Relaxed structures: Zn2SSe

Biaxial strain was applied to Zn2SSe in the (110) plane. Positive strain is tensile. Indices refer to the conventional cell of the ordered crystal (P-4m2). On the cubic axes of the simpler crystal in which S and Se aren't told apart, (110) is of the type {100}. The atoms and the rest of the lattice relaxed, so that the only stress is the imposed one.

Zn2SSe (P-4m2), +0.8% biaxial strain in the (110) plane, relaxed in PBE (GPAW):
{"group": "C222", "cell": {"a": 5.532, "b": 5.629, "c": 5.626}, "sites": [["S", "2a", 0, 0, 0], ["Se", "2c", 0, 0.5, 0.5], ["Zn", "4k", 0.25, 0.25, 0.2372]]}

Zn2SSe (P-4m2), +1.6% biaxial strain in the (110) plane, relaxed in PBE (GPAW):
{"group": "C222", "cell": {"a": 5.48, "b": 5.673, "c": 5.671}, "sites": [["S", "2a", 0, 0, 0], ["Se", "2c", 0, 0.5, 0.5], ["Zn", "4k", 0.25, 0.25, 0.2374]]}

Zn2SSe (P-4m2), +2.4% biaxial strain in the (110) plane, relaxed in PBE (GPAW):
{"group": "C222", "cell": {"a": 5.427, "b": 5.718, "c": 5.715}, "sites": [["S", "2a", 0, 0, 0], ["Se", "2c", 0, 0.5, 0.5], ["Zn", "4k", 0.25, 0.25, 0.2375]]}

Zn2SSe (P-4m2), +2.4% biaxial strain in the (110) plane, other dimensions held, relaxed in PBE (GPAW):
{"group": "C222", "cell": {"a": 5.584, "b": 5.718, "c": 5.715}, "sites": [["S", "2a", 0, 0, 0], ["Se", "2c", 0, 0.5, 0.5], ["Zn", "4k", 0.25, 0.25, 0.2376]]}
